Relaxed structures: GeSiC

In GeSiC, one Ge atom in 8 (site 3 of 4) was replaced by As, Sb or Pb. All runs used one cell of 24 atoms, in which the atoms and the lattice relaxed.

GeSiC (P1), relaxed in r2SCAN:
24
Lattice="0.0002 6.7361 0.0006 2.1014 -3.3686 -5.7233 -6.8708 -1.6848 -5.5515" pbc="T T T"
C -2.825 -1.685 -8.68
C -2.825 1.683 -8.68
Ge -3.675 -3.369 -7.925
Ge -0.835 -1.685 -7.947
Ge -3.674 -0.001 -7.924
Ge -0.835 1.683 -7.947
Si -0.934 -1.685 -5.641
Ge -3.698 0 -5.58
Si -0.934 1.683 -5.641
Ge -3.698 3.368 -5.58
Si 1.243 -1.684 -5.239
Si 1.243 1.684 -5.238
Ge -5.163 1.684 -4.948
Ge -5.163 5.052 -4.948
Si -1.73 -0.001 -4.421
Si -1.73 3.367 -4.42
Si 0.779 1.684 -2.726
Si 0.779 5.052 -2.726
C -1.71 0 -2.556
C -1.71 3.368 -2.556
C -0.178 0 -1.94
C -0.178 3.368 -1.939
C -0.108 0 -0.286
C -0.108 3.368 -0.285

GeSiC (P1), relaxed in PBEsol:
24
Lattice="0.0007 6.6533 0.0035 2.1134 -3.3294 -5.7557 -6.8062 -1.6669 -5.5438" pbc="T T T"
C -2.77 -1.668 -8.734
C -2.77 1.659 -8.732
Ge -3.637 -3.331 -7.982
Ge -0.81 -1.668 -7.984
Ge -3.636 -0.004 -7.98
Ge -0.81 1.659 -7.982
Si -0.93 -1.668 -5.672
Si -0.929 1.659 -5.67
Ge -3.573 -0.003 -5.617
Ge -3.573 3.324 -5.615
Si 1.259 -1.667 -5.264
Si 1.26 1.66 -5.263
Ge -5.114 1.661 -4.959
Ge -5.113 4.988 -4.958
Si -1.649 -0.005 -4.367
Si -1.649 3.322 -4.366
Si 0.737 1.663 -2.737
Si 0.737 4.99 -2.735
C -1.687 -0.001 -2.51
C -1.687 3.325 -2.508
C -0.191 0 -1.906
C -0.191 3.326 -1.904
C -0.108 0 -0.301
C -0.108 3.326 -0.299

GeSiC (P1), relaxed in HSE06:
24
Lattice="0.0002 6.7047 0.0007 2.1013 -3.3529 -5.7222 -6.8364 -1.677 -5.5378" pbc="T T T"
C -2.799 -1.677 -8.679
C -2.799 1.675 -8.678
Ge -3.645 -3.353 -7.923
Ge -0.827 -1.677 -7.948
Ge -3.645 -0.001 -7.922
Ge -0.827 1.675 -7.948
Si -0.931 -1.677 -5.641
Ge -3.656 -0.001 -5.574
Si -0.931 1.676 -5.64
Ge -3.656 3.351 -5.574
Si 1.242 -1.677 -5.244
Si 1.242 1.676 -5.244
Ge -5.14 1.675 -4.942
Ge -5.14 5.028 -4.942
Si -1.696 -0.001 -4.397
Si -1.696 3.352 -4.396
Si 0.765 1.676 -2.718
Si 0.766 5.029 -2.718
C -1.702 0 -2.538
C -1.702 3.352 -2.538
C -0.184 0 -1.926
C -0.184 3.352 -1.926
C -0.108 0 -0.292
C -0.108 3.352 -0.291

GeSiC (started in P1), relaxed in HISS:
{"group": "Cm", "cell": {"a": 17.528, "b": 3.353, "c": 6.034, "beta": 108.81}, "sites": [["C", "2a", 0.1631, 0, 0.863], ["C", "2a", 0.351, 0.5, 0.1578], ["C", "2a", 0.4499, 0.5, 0.2419], ["C", "2a", 0.4884, 0.5, 0.0261], ["Ge", "2a", 0.1084, 0, 0.1054], ["Ge", "2a", 0.1315, 0.5, 0.6689], ["Ge", "2a", 0.1768, 0.5, 0.3473], ["Ge", "2a", 0.2891, 0, 0.9809], ["Si", "2a", 0.3116, 0.5, 0.408], ["Si", "2a", 0.331, 0, 0.6586], ["Si", "2a", 0.4614, 0, 0.8407], ["Si", "2a", 0.488, 0, 0.4514]]}

As substituting for Ge (site 3 of 4) in GeSiC (P1), 1 in 8, relaxed in r2SCAN:
24
Lattice="0.0073 6.5756 0.0064 2.1569 -3.2909 -5.6276 -7.3348 -1.6561 -5.5592" pbc="T T T"
C -3.837 1.634 -8.658
C -3.282 -1.655 -8.588
Ge -4.125 -3.263 -7.817
Ge -4.136 -0.045 -7.812
Si -0.954 -1.647 -5.668
Si -0.886 1.634 -5.629
Ge -3.967 -0.054 -5.458
Ge -3.953 3.319 -5.449
Si 1.247 -1.646 -5.125
Si 1.287 1.646 -5.082
Ge -5.573 1.634 -4.902
Ge -5.69 4.923 -4.876
Si -1.883 -0.001 -4.435
Si -1.849 3.275 -4.41
C -1.633 -0.045 -2.569
Si 0.835 1.607 -2.624
Si 0.843 4.972 -2.638
C -1.542 3.325 -2.545
Ge -3.029 1.64 -2.361
As -2.828 4.901 -2.334
C -0.198 0.011 -1.944
C -0.085 3.283 -1.916
C -0.131 0.005 -0.322
C -0.065 3.285 -0.255

As substituting for Ge (site 3 of 4) in GeSiC (P1), 1 in 8, relaxed in PBEsol:
24
Lattice="0.0322 6.4779 0.0261 2.1587 -3.2507 -5.6492 -7.3248 -1.676 -5.551" pbc="T T T"
C -3.814 1.552 -8.676
C -3.224 -1.689 -8.615
Ge -4.108 -3.258 -7.845
Ge -4.11 -0.115 -7.822
Si -0.958 -1.65 -5.746
Si -0.87 1.605 -5.624
Ge -3.92 -0.115 -5.461
Ge -3.878 3.243 -5.45
Si 1.238 -1.626 -5.136
Si 1.312 1.616 -5.062
Ge -5.555 1.573 -4.907
Ge -5.679 4.799 -4.878
Si -1.852 -0.031 -4.4
Si -1.807 3.22 -4.328
Si 0.832 1.576 -2.601
Si 0.854 4.907 -2.614
C -1.629 -0.068 -2.545
C -1.457 3.314 -2.495
Ge -3.117 1.605 -2.45
As -2.807 4.806 -2.317
C -0.227 0.012 -1.912
C -0.055 3.245 -1.856
C -0.151 0.008 -0.329
C -0.048 3.241 -0.241

As substituting for Ge (site 3 of 4) in GeSiC (P1), 1 in 8, relaxed in HSE06:
24
Lattice="-0.0035 6.5845 0.0027 2.1387 -3.2957 -5.6398 -7.1791 -1.6433 -5.5443" pbc="T T T"
C -3.835 1.655 -8.693
C -3.006 -1.639 -8.586
Ge -0.885 -1.654 -7.906
Ge -3.972 -3.238 -7.827
Ge -3.984 -0.043 -7.835
Si -0.889 1.629 -5.663
Si -0.917 -1.633 -5.603
Ge -3.862 -0.062 -5.485
Ge -3.824 3.361 -5.463
Si 1.271 -1.651 -5.123
Si 1.269 1.649 -5.105
Ge -5.403 1.658 -4.91
Ge -5.589 4.938 -4.883
Si -1.827 0.016 -4.427
Si -1.758 3.27 -4.408
C -1.684 -0.013 -2.555
Si 0.82 1.595 -2.637
Si 0.816 4.996 -2.644
C -1.572 3.295 -2.528
As -2.848 4.898 -2.359
C -0.234 0.022 -1.949
C -0.09 3.275 -1.902
C -0.141 0.005 -0.346
C -0.052 3.291 -0.247

As substituting for Ge (site 3 of 4) in GeSiC (P1), 1 in 8, relaxed in HISS:
24
Lattice="-0.0056 6.5524 0.0008 2.1248 -3.2788 -5.6099 -7.1395 -1.6314 -5.5196" pbc="T T T"
C -3.81 1.652 -8.651
C -2.981 -1.626 -8.537
Ge -0.882 -1.644 -7.855
Ge -3.951 -3.221 -7.79
Ge -3.96 -0.034 -7.799
Si -0.91 -1.623 -5.571
Si -0.885 1.622 -5.634
Ge -3.852 -0.056 -5.466
Ge -3.819 3.347 -5.444
Si 1.263 -1.642 -5.097
Si 1.259 1.641 -5.083
Ge -5.37 1.653 -4.881
Ge -5.557 4.918 -4.856
Si -1.831 0.015 -4.414
Si -1.765 3.258 -4.399
C -1.686 -0.009 -2.55
Si 0.819 1.587 -2.625
Si 0.811 4.972 -2.631
C -1.58 3.274 -2.525
As -2.828 4.877 -2.342
C -0.229 0.022 -1.947
C -0.089 3.258 -1.899
C -0.133 0.005 -0.338
C -0.048 3.275 -0.239

Sb substituting for Ge (site 3 of 4) in GeSiC (P1), 1 in 8, relaxed in r2SCAN:
24
Lattice="-0.0089 6.6923 0.0008 2.1695 -3.3495 -5.6678 -7.2375 -1.6651 -5.5606" pbc="T T T"
C -3.776 1.688 -8.701
C -3.102 -1.663 -8.618
Ge -4.028 -3.29 -7.851
Ge -0.778 -1.674 -7.916
Ge -4.029 -0.036 -7.856
Si -0.931 -1.667 -5.606
Si -0.88 1.663 -5.604
Ge -3.915 -0.03 -5.494
Ge -3.899 3.395 -5.479
Si 1.286 -1.677 -5.164
Si 1.31 1.672 -5.158
Ge -5.455 1.684 -4.917
Ge -5.607 5.031 -4.901
Si -1.844 0.024 -4.445
Si -1.802 3.316 -4.429
Si 0.853 1.631 -2.67
Si 0.826 5.064 -2.675
C -1.644 0.064 -2.582
C -1.558 3.277 -2.56
Sb -3.037 4.987 -2.413
C -0.194 0.034 -1.967
C -0.082 3.311 -1.936
C -0.123 0.012 -0.34
C -0.056 3.336 -0.267

Sb substituting for Ge (site 3 of 4) in GeSiC (P1), 1 in 8, relaxed in PBEsol:
24
Lattice="-0.0002 6.5729 0.0074 2.1938 -3.2925 -5.693 -7.2109 -1.6502 -5.536" pbc="T T T"
C -3.755 1.644 -8.715
C -3.046 -1.653 -8.638
Ge -3.997 -3.23 -7.862
Ge -3.993 -0.067 -7.862
Si -0.908 -1.639 -5.662
Si -0.829 1.626 -5.637
Ge -3.839 -0.059 -5.49
Ge -3.799 3.335 -5.473
Si 1.309 -1.648 -5.173
Si 1.359 1.638 -5.154
Ge -5.441 1.646 -4.906
Ge -5.604 4.921 -4.887
Si -1.788 0.023 -4.407
Si -1.718 3.247 -4.378
Si 0.842 1.595 -2.659
Si 0.819 4.976 -2.661
C -1.634 0.049 -2.557
C -1.5 3.232 -2.527
Sb -3.076 4.882 -2.428
Ge -2.985 1.656 -2.295
C -0.218 0.027 -1.932
C -0.07 3.256 -1.891
C -0.14 0.013 -0.352
C -0.047 3.275 -0.273

Sb substituting for Ge (site 3 of 4) in GeSiC (P1), 1 in 8, relaxed in HSE06:
24
Lattice="-0.0173 6.6492 -0.0001 2.1665 -3.3299 -5.674 -7.1792 -1.6445 -5.5545" pbc="T T T"
C -3.86 1.693 -8.735
C -2.984 -1.64 -8.623
Ge -3.971 -3.246 -7.861
Ge -0.806 -1.665 -7.921
Ge -3.972 -0.032 -7.873
Si -0.908 -1.649 -5.606
Si -0.868 1.645 -5.61
Ge -3.853 -0.038 -5.509
Ge -3.823 3.403 -5.487
Si 1.296 -1.67 -5.162
Si 1.312 1.66 -5.155
Ge -5.396 1.689 -4.921
Ge -5.596 5.007 -4.897
Si -1.812 0.022 -4.43
Si -1.747 3.292 -4.416
Si 0.843 1.613 -2.663
Si 0.809 5.04 -2.671
C -1.67 0.055 -2.57
C -1.562 3.257 -2.547
Sb -3.026 4.942 -2.407
C -0.216 0.032 -1.963
C -0.08 3.289 -1.921
C -0.133 0.011 -0.357
C -0.047 3.316 -0.263

Pb substituting for Ge (site 3 of 4) in GeSiC (P1), 1 in 8, relaxed in r2SCAN:
24
Lattice="-0.0017 6.828 -0.0019 2.1468 -3.4129 -5.7294 -7.0348 -1.7036 -5.5656" pbc="T T T"
C -2.91 -1.705 -8.683
C -3.224 1.714 -8.748
Pb -0.97 1.706 -8.02
Ge -3.846 -3.372 -7.927
Ge -0.769 -1.704 -7.934
Ge -3.831 -0.036 -7.93
Si -0.925 -1.703 -5.61
Ge -3.8 -0.005 -5.564
Ge -3.798 3.425 -5.554
Si -0.889 1.707 -5.539
Si 1.313 1.706 -5.26
Si 1.285 -1.702 -5.25
Ge -5.268 1.706 -4.952
Ge -5.334 5.127 -4.992
Si -1.777 0.015 -4.434
Si -1.759 3.404 -4.424
Si 0.831 1.681 -2.727
Si 0.79 5.149 -2.73
C -1.655 0.126 -2.589
C -1.616 3.288 -2.576
C -0.185 0.037 -1.978
C -0.134 3.377 -1.956
C -0.104 0.013 -0.329
C -0.072 3.403 -0.294

Pb substituting for Ge (site 3 of 4) in GeSiC (P1), 1 in 8, relaxed in PBEsol:
24
Lattice="-0.0028 6.7483 -0.0015 2.1664 -3.3738 -5.7574 -6.9799 -1.6829 -5.5489" pbc="T T T"
C -3.192 1.696 -8.794
C -2.852 -1.686 -8.726
Ge -3.817 -3.324 -7.977
Ge -0.759 -1.683 -7.963
Ge -3.802 -0.043 -7.984
Pb -0.968 1.683 -8.004
Si -0.896 -1.683 -5.631
Ge -3.694 -0.003 -5.603
Ge -3.694 3.386 -5.588
Si -0.83 1.687 -5.507
Si 1.328 -1.685 -5.283
Si 1.384 1.687 -5.29
Ge -5.283 -1.677 -4.999
Ge -5.22 1.685 -4.96
Si -1.724 0 -4.383
Si -1.703 3.378 -4.369
Si 0.788 1.657 -2.743
Si 0.744 5.091 -2.74
C -1.648 0.117 -2.545
C -1.599 3.257 -2.527
C -0.202 0.032 -1.949
C -0.143 3.341 -1.923
C -0.095 0.016 -0.358
C -0.059 3.359 -0.321

Pb substituting for Ge (site 3 of 4) in GeSiC (P1), 1 in 8, relaxed in HSE06:
24
Lattice="-0.0015 6.803 -0.0014 2.1404 -3.4008 -5.7291 -6.9803 -1.698 -5.5524" pbc="T T T"
C -2.864 -1.699 -8.682
C -3.164 1.707 -8.744
Pb -0.955 1.7 -7.997
Ge -3.801 -3.36 -7.927
Ge -0.778 -1.699 -7.944
Ge -3.784 -0.036 -7.928
Si -0.917 -1.698 -5.618
Ge -3.754 -0.004 -5.562
Ge -3.751 3.411 -5.553
Si -0.875 1.7 -5.525
Si 1.286 -1.698 -5.258
Si 1.322 1.7 -5.261
Ge -5.285 -1.695 -4.987
Ge -5.227 1.7 -4.949
Si -1.745 0.006 -4.415
Si -1.726 3.398 -4.404
Si 0.811 1.675 -2.717
Si 0.771 5.129 -2.724
C -1.66 0.113 -2.575
C -1.623 3.288 -2.56
C -0.191 0.032 -1.964
C -0.142 3.369 -1.94
C -0.102 0.012 -0.336
C -0.072 3.39 -0.3

Pb substituting for Ge (site 3 of 4) in GeSiC (P1), 1 in 8, relaxed in HISS:
24
Lattice="-0.0001 6.8216 -0.0002 2.1032 -3.4106 -5.6778 -6.9363 -1.705 -5.5306" pbc="T T T"
C -3.131 1.709 -8.673
C -2.856 -1.706 -8.611
Ge -3.773 -3.377 -7.86
Ge -0.805 -1.706 -7.887
Ge -3.758 -0.033 -7.863
Pb -0.955 1.704 -7.927
Si -0.935 -1.705 -5.581
Ge -3.771 0 -5.522
Si -0.89 1.704 -5.482
Ge -3.774 3.416 -5.513
Si 1.248 -1.705 -5.211
Si 1.286 1.703 -5.211
Ge -5.229 -1.698 -4.966
Ge -5.184 1.704 -4.927
Si -1.759 0.005 -4.41
Si -1.747 3.405 -4.402
Si 0.814 1.683 -2.695
Si 0.777 5.139 -2.701
C -1.667 0.106 -2.572
C -1.637 3.303 -2.561
C -0.185 0.028 -1.962
C -0.144 3.381 -1.94
C -0.094 0.009 -0.316
C -0.073 3.4 -0.283
